Crystal record: NICl6 (P-421m)

This crystal was derived from PICl6 (P-421m) by replacing P by N.

VASP relaxed the cell in HSE06+D3, with PBE PAW potentials (N, Cl, I_GW), a 520 eV cutoff, Gaussian smearing of 0.02 eV, 25% exact exchange screened at 0.2 1/Å, and energies, forces and stresses corrected to twice the k-points along each axis by r2SCAN's change. A copy was also relaxed with r2SCAN+D3(BJ) (VASP).

Computing times, on virtual CPUs of a shared Intel Xeon server
Method | k-points | One run
HSE06+D3 (VASP) | 2×2×3 | 6 min on 12 CPUs
r2SCAN+D3(BJ) (VASP) | 3×3×5 | 4.2 min on 2 CPUs
r2SCAN-L (VASP) | 3×3×5 | 4.9 min on 2 CPUs
M08-SO (VASP) | 2×2×3 | 6.1 min on 12 CPUs
One run is the wall time to compute the 16-atom cell from scratch, at fixed geometry with those k-points, plus any analysis of its bands, orbitals and charges, which differs between methods. Semilocal runs correct the energies, forces and stresses of HSE06+D3 (VASP) for a coarse k-mesh, and a single run's time leaves them out.

Spin-orbit coupling is left out of the properties listed below, though the crystal holds I. The formation energy's elemental references include the I2 molecule. HSE06+D3 (VASP): In tests on layered crystals, this functional mostly had a layer's own lattice within 1%, but put the layers 2 to 3% too far apart. The HSE06+D3 k-mesh is coarse, which can put its gap about 0.05 eV off.

Property | Method and value
Band gap (eV) | HSE06+D3 gives 2.72, r2SCAN+D3(BJ) gives 1.57
Formation energy (eV/atom) | r2SCAN+D3(BJ) gives 0.051
Volume per atom (Å³) | HSE06+D3 gives 30.69, r2SCAN+D3(BJ) gives 28.40
Harmonic-mean electron mass (m_e) | r2SCAN+D3(BJ) gives 1.530

In HSE06+D3 the gap is direct; the valence edge is mainly I p and Cl p; the conduction edge is mainly Cl p. M08-SO typically makes a semiconductor's gap 1.7 eV too wide. The hybrid M08-SO in the program VASP disagrees on the band gap, giving 5.49 eV.

At 0 K, the machine-learned potential SevenNet-l3i5+D3(BJ) finds it unstable, with imaginary vibration at the zone centre (down to 67i cm⁻¹). In r2SCAN+D3(BJ) it is unstable against its elements.

The crystal is tetragonal (P-421m). Its primitive cell in POSCAR format:
NICl6
1.0
9.6712 0 0
0 9.6712 0
0 0 5.25
N Cl I
2 12 2
Direct
0 0 0
0.5 0.5 0
0.3147 0.1853 0.4899
0.1853 0.6853 0.5101
0.6853 0.8147 0.4899
0.8147 0.3147 0.5101
0.128 0.0771 0.8037
0.0771 0.872 0.1963
0.872 0.9229 0.8037
0.9229 0.128 0.1963
0.372 0.5771 0.1963
0.4229 0.372 0.8037
0.628 0.4229 0.1963
0.5771 0.628 0.8037
0.5 0 0.4889
0 0.5 0.5111